Relaxed structures: ZnGe2SiTe2

One point defect at a time was put into ZnGe2SiTe2: Te-on-Zn antisite; Ge vacancy (next to 3 Ge and 1 Zn). The perfect cell has 24 atoms. Its lattice was held, and the atoms relaxed.

A neutral Te-on-Zn antisite in ZnGe2SiTe2 (R3m), 24-atom cell, relaxed in PBE+D3(BJ) (GPAW):
24
Lattice="4.0558 7.0248 0 4.0558 -7.0248 0 0 -4.6832 -10.9792" pbc="T T T"
Ge 4.169 -7.093 -10.685
Ge 6.273 -3.625 -10.75
Ge 2.076 -3.605 -10.404
Ge 4.157 0 -10.404
Si 6.162 -3.561 -8.351
Si 4.31 -7.175 -8.326
Si 2.065 -3.622 -7.999
Si 4.166 0.018 -7.999
Te 4.277 -4.9 -7.079
Te 6.379 -1.258 -7.079
Te 2.134 -1.235 -6.867
Te 3.927 2.413 -6.839
Te 4.844 -2.8 -4.583
Te 4.098 -7.053 -4.149
Te 1.899 -3.562 -3.812
Te 4.032 0.132 -3.812
Zn 4.066 -4.811 -2.895
Zn 6.196 -1.121 -2.895
Zn 1.958 -1.134 -2.786
Te 3.377 2.73 -2.64
Ge 4.251 -4.74 -0.499
Ge 6.227 -1.316 -0.499
Ge 2.095 -1.212 -0.362
Ge 4.134 2.293 -0.111

A neutral Ge vacancy (next to 3 Ge and 1 Zn) in ZnGe2SiTe2 (R3m), 24-atom cell, relaxed in PBE+D3(BJ) (GPAW):
{"group": "R3m", "cell": {"a": 8.112, "c": 32.938}, "sites": [["Ge", "3a", 0, 0, 0.675], ["Ge", "9b", 0.1743, 0.3486, 0.6628], ["Ge", "9b", 0.1978, 0.3957, 0.0048], ["Si", "3a", 0, 0, 0.7491], ["Si", "9b", 0.1708, 0.3415, 0.0779], ["Te", "3a", 0, 0, 0.1161], ["Te", "3a", 0, 0, 0.8826], ["Te", "9b", 0, 0.5, 0.1223], ["Te", "9b", 0.1735, 0.347, 0.2177], ["Zn", "3a", 0, 0, 0.2382], ["Zn", "9b", 0.1706, 0.3413, 0.5873]]}
